Relaxed structures: CoCuGaAs

In CoCuGaAs, one Ga atom in 8 was replaced by Si, Sn or Hg. All runs used one cell of 32 atoms, in which the atoms and the lattice relaxed.

Si substituting for Ga in CoCuGaAs (Pmn21), 1 in 8, relaxed in PBE:
32
Lattice="0 5.6701 5.8715 0 -5.6563 5.8579 6.8161 -5.6632 -0.0068" pbc="T T T"
Cu 1.673 -1.591 1.068
Co 5.127 -4.045 1.891
Ga 0 -0.223 2.412
As 1.696 -2.382 3.403
As 5.084 -2.291 3.436
Cu 3.409 -4.131 4.009
Cu 0 1.603 3.973
Co 3.449 -7.228 4.812
Co 0 -1.609 4.769
Co 3.367 -1.565 4.819
Co 0 4.218 4.755
Ga 5.144 -5.429 5.271
Ga 1.672 0.235 5.277
Ga 1.76 -5.421 5.399
Ga 5.056 0.242 5.406
As 0 2.325 6.293
As 0 -3.304 6.363
As 3.406 -3.324 6.374
As 3.41 2.339 6.381
Cu 5.143 -1.584 6.932
Cu 5.203 -7.09 6.983
Cu 1.613 -1.427 6.99
Co 5.181 -4.192 7.734
Co 1.635 1.471 7.741
Co 1.689 -4.038 7.756
Ga 3.347 -5.88 8.246
Ga 3.469 -0.217 8.253
Si 0 -0.217 8.367
As 5.12 -2.375 9.267
As 1.732 -2.284 9.3
Cu 3.407 -4.124 9.873
Cu 0 1.472 9.907

Sn substituting for Ga in CoCuGaAs (Pmn21), 1 in 8, relaxed in PBE:
32
Lattice="0 5.7966 5.8858 0 -5.7732 5.8625 6.8184 -5.7849 -0.0116" pbc="T T T"
Cu 1.702 -1.557 1.082
Co 5.088 -4.185 1.87
Ga 0 -0.2 2.41
As 5.09 -2.447 3.432
As 1.71 -2.323 3.437
Cu 3.369 -4.219 4.014
Cu 0 1.548 4.054
Co 3.379 -7.381 4.802
Co 0 -1.566 4.841
Co 3.44 -1.596 4.814
Co 0 4.14 4.801
Ga 1.669 -5.553 5.345
Ga 5.082 -5.564 5.334
Ga 1.736 0.221 5.345
Ga 5.15 0.232 5.357
As 3.423 -3.405 6.329
As 3.396 2.38 6.341
As 0 -3.39 6.38
As 0 2.415 6.396
Cu 5.028 -7.406 6.904
Cu 1.79 -1.621 6.916
Cu 5.117 -1.545 6.957
Co 1.731 -4.173 7.744
Co 5.077 -4.09 7.767
Co 1.741 1.695 7.779
Ga 3.414 -5.987 8.273
Sn 0 -0.217 8.271
Ga 3.405 -0.203 8.284
As 1.728 -2.436 9.306
As 5.108 -2.312 9.311
Cu 3.45 -4.207 9.888
Cu 0 1.701 9.935

Hg substituting for Ga in CoCuGaAs (Pmn21), 1 in 8, relaxed in PBE:
32
Lattice="0 5.8756 5.9487 0 -5.8635 5.9369 6.6401 -5.8695 -0.0059" pbc="T T T"
Cu 1.664 -1.553 1.105
Co 4.896 -4.238 1.906
Ga 0 -0.155 2.424
As 4.982 -2.469 3.442
As 1.667 -2.347 3.456
Cu 3.293 -4.29 4.067
Cu 0 1.549 4.118
Co 3.281 -7.515 4.864
Co 0 -1.618 4.909
Co 3.359 -1.645 4.87
Co 0 4.114 4.908
Ga 1.604 -5.676 5.379
Ga 4.953 -5.68 5.443
Ga 1.687 0.189 5.449
Ga 5.036 0.194 5.385
As 3.329 -3.449 6.355
As 3.311 2.421 6.361
As 0 -3.466 6.463
As 0 2.418 6.499
Cu 4.906 -7.547 6.994
Cu 1.734 -1.677 7
Cu 4.976 -1.547 7.048
Co 1.744 -4.232 7.848
Co 4.877 -4.098 7.863
Co 1.764 1.771 7.869
Ga 3.376 -6.077 8.392
Hg 0 -0.18 8.364
Ga 3.264 -0.208 8.398
As 1.658 -2.463 9.385
As 4.973 -2.341 9.399
Cu 3.347 -4.284 10.01
Cu 0 1.735 10.073
